Orthorhombic CdSn2Se2Te from first principles

CdSn2Se2Te was derived from MgPb2Se2Te (Imm2; itself made from PbSe by substitution) by replacing Mg by Cd, then replacing Pb by Sn.

Method
The geometry is from PBEsol (VASP, 450 eV cutoff) under symmetry constraints. Values from the machine-learned potential MACE-MPA-0 follow a separate relaxation.

Computing times, on virtual CPUs of a shared server
Method | k-points | One run
PBEsol (VASP) | 9×9×9 | 3.4 min on 2 CPUs
MACE-MPA-0 | n/a | under 1 s on 1 CPU
One run is the wall time to compute the 6-atom cell from scratch, at fixed geometry with those k-points, plus any analysis of its bands, orbitals and charges, which differs between methods.

A machine-learned potential finds that this structure, once disturbed, distorts and gains at least 5 meV per atom. The density of states is a broadened average over interpolated bands, and can be 20% or more from the value at the Fermi level itself. The orbitals' densities at the program's own Fermi level add up to more than the PBEsol density of states. Two such values in three are over 10% too low, and some by half.

Structure
data_CdSn2Se2Te
_symmetry_space_group_name_H-M 'Imm2'
_symmetry_Int_Tables_number 44
_cell_length_a 4.223
_cell_length_b 6.069
_cell_length_c 12.479
_cell_angle_alpha 90
_cell_angle_beta 90
_cell_angle_gamma 90
loop_
_atom_site_label
_atom_site_fract_x
_atom_site_fract_y
_atom_site_fract_z
Cd1 0 0 0.6781
Se1 0 0.5 0.3257
Se2 0.5 0 0.1629
Te1 0 0.5 0.0097
Sn1 0 0 0.001
Sn2 0 0 0.3225

Properties
Property | PBEsol | MACE-MPA-0
Formation energy (eV/atom) | −0.375 | −0.395
Volume per atom (Å³) | 26.66 | 28.10
Density of states at E_F (states/eV per atom) | 0.11 | n/a

It has no band gap in PBEsol.

Stability
At 0 K, MACE-MPA-0 finds it unstable, with imaginary vibration at the zone centre (down to 49i cm⁻¹).